Relaxed structures: Fe4AlSi3

In Fe4AlSi3, one Al atom in 4 was replaced by Zn, In or Sn. All runs used one cell of 32 atoms, in which the atoms and the lattice relaxed.

Fe4AlSi3 (P4/mmm), relaxed in r2SCAN+SOC:
{"group": "P4/mmm", "cell": {"a": 3.884, "c": 5.505}, "sites": [["Al", "1a", 0, 0, 0], ["Fe", "4i", 0, 0.5, 0.2576], ["Si", "1b", 0, 0, 0.5], ["Si", "1c", 0.5, 0.5, 0], ["Si", "1d", 0.5, 0.5, 0.5]]}

Zn substituting for Al in Fe4AlSi3 (P4/mmm), 1 in 4, relaxed in r2SCAN:
{"group": "I4/mmm", "cell": {"a": 7.77, "c": 11.023}, "sites": [["Al", "2b", 0, 0, 0.5], ["Al", "4c", 0, 0.5, 0], ["Fe", "16n", 0, 0.2498, 0.3716], ["Fe", "16n", 0, 0.2502, 0.1294], ["Si", "4d", 0, 0.5, 0.25], ["Si", "4e", 0, 0, 0.2511], ["Si", "8f", 0.25, 0.25, 0.25], ["Si", "8h", 0.2492, 0.2492, 0.5], ["Zn", "2a", 0, 0, 0]]}

Zn substituting for Al in Fe4AlSi3 (P4/mmm), 1 in 4, relaxed in PBEsol:
{"group": "I4/mmm", "cell": {"a": 7.774, "c": 11.028}, "sites": [["Al", "2b", 0, 0, 0.5], ["Al", "4c", 0, 0.5, 0], ["Fe", "16n", 0, 0.2498, 0.3714], ["Fe", "16n", 0, 0.2502, 0.1294], ["Si", "4d", 0, 0.5, 0.25], ["Si", "4e", 0, 0, 0.2508], ["Si", "8f", 0.25, 0.25, 0.25], ["Si", "8h", 0.2496, 0.2496, 0.5], ["Zn", "2a", 0, 0, 0]]}

Zn substituting for Al in Fe4AlSi3 (P4/mmm), 1 in 4, relaxed in r2SCAN+SOC:
{"group": "I4/mmm", "cell": {"a": 7.771, "c": 11.024}, "sites": [["Al", "2b", 0, 0, 0.5], ["Al", "4c", 0, 0.5, 0], ["Fe", "16n", 0, 0.2498, 0.3716], ["Fe", "16n", 0, 0.2503, 0.1294], ["Si", "4d", 0, 0.5, 0.25], ["Si", "4e", 0, 0, 0.2511], ["Si", "8f", 0.25, 0.25, 0.25], ["Si", "8h", 0.2492, 0.2492, 0.5], ["Zn", "2a", 0, 0, 0]]}

In substituting for Al in Fe4AlSi3 (P4/mmm), 1 in 4, relaxed in r2SCAN:
{"group": "I4/mmm", "cell": {"a": 7.818, "c": 11.118}, "sites": [["Al", "2b", 0, 0, 0.5], ["Al", "4c", 0, 0.5, 0], ["Fe", "16n", 0, 0.2497, 0.372], ["Fe", "16n", 0, 0.2547, 0.1326], ["In", "2a", 0, 0, 0], ["Si", "4d", 0, 0.5, 0.25], ["Si", "4e", 0, 0, 0.2548], ["Si", "8f", 0.25, 0.25, 0.25], ["Si", "8h", 0.2449, 0.2449, 0.5]]}

In substituting for Al in Fe4AlSi3 (P4/mmm), 1 in 4, relaxed in PBEsol:
{"group": "I4/mmm", "cell": {"a": 7.82, "c": 11.125}, "sites": [["Al", "2b", 0, 0, 0.5], ["Al", "4c", 0, 0.5, 0], ["Fe", "16n", 0, 0.2497, 0.372], ["Fe", "16n", 0, 0.2547, 0.1327], ["In", "2a", 0, 0, 0], ["Si", "4d", 0, 0.5, 0.25], ["Si", "4e", 0, 0, 0.2547], ["Si", "8f", 0.25, 0.25, 0.25], ["Si", "8h", 0.2451, 0.2451, 0.5]]}

In substituting for Al in Fe4AlSi3 (P4/mmm), 1 in 4, relaxed in r2SCAN+SOC:
{"group": "I4/mmm", "cell": {"a": 7.819, "c": 11.118}, "sites": [["Al", "2b", 0, 0, 0.5], ["Al", "4c", 0, 0.5, 0], ["Fe", "16n", 0, 0.2497, 0.372], ["Fe", "16n", 0, 0.2547, 0.1325], ["In", "2a", 0, 0, 0], ["Si", "4d", 0, 0.5, 0.25], ["Si", "4e", 0, 0, 0.2548], ["Si", "8f", 0.25, 0.25, 0.25], ["Si", "8h", 0.2449, 0.2449, 0.5]]}

Sn substituting for Al in Fe4AlSi3 (P4/mmm), 1 in 4, relaxed in r2SCAN:
{"group": "I4/mmm", "cell": {"a": 7.817, "c": 11.104}, "sites": [["Al", "2b", 0, 0, 0.5], ["Al", "4c", 0, 0.5, 0], ["Fe", "16n", 0, 0.2501, 0.3717], ["Fe", "16n", 0, 0.2533, 0.1315], ["Si", "4d", 0, 0.5, 0.25], ["Si", "4e", 0, 0, 0.2557], ["Si", "8f", 0.25, 0.25, 0.25], ["Si", "8h", 0.2438, 0.2438, 0.5], ["Sn", "2a", 0, 0, 0]]}

Sn substituting for Al in Fe4AlSi3 (P4/mmm), 1 in 4, relaxed in PBEsol:
{"group": "I4/mmm", "cell": {"a": 7.82, "c": 11.114}, "sites": [["Al", "2b", 0, 0, 0.5], ["Al", "4c", 0, 0.5, 0], ["Fe", "16n", 0, 0.2502, 0.3716], ["Fe", "16n", 0, 0.2532, 0.1316], ["Si", "4d", 0, 0.5, 0.25], ["Si", "4e", 0, 0, 0.2557], ["Si", "8f", 0.25, 0.25, 0.25], ["Si", "8h", 0.2438, 0.2438, 0.5], ["Sn", "2a", 0, 0, 0]]}

Sn substituting for Al in Fe4AlSi3 (P4/mmm), 1 in 4, relaxed in r2SCAN+SOC:
{"group": "I4/mmm", "cell": {"a": 7.817, "c": 11.105}, "sites": [["Al", "2b", 0, 0, 0.5], ["Al", "4c", 0, 0.5, 0], ["Fe", "16n", 0, 0.2501, 0.3717], ["Fe", "16n", 0, 0.2533, 0.1314], ["Si", "4d", 0, 0.5, 0.25], ["Si", "4e", 0, 0, 0.2558], ["Si", "8f", 0.25, 0.25, 0.25], ["Si", "8h", 0.2438, 0.2438, 0.5], ["Sn", "2a", 0, 0, 0]]}
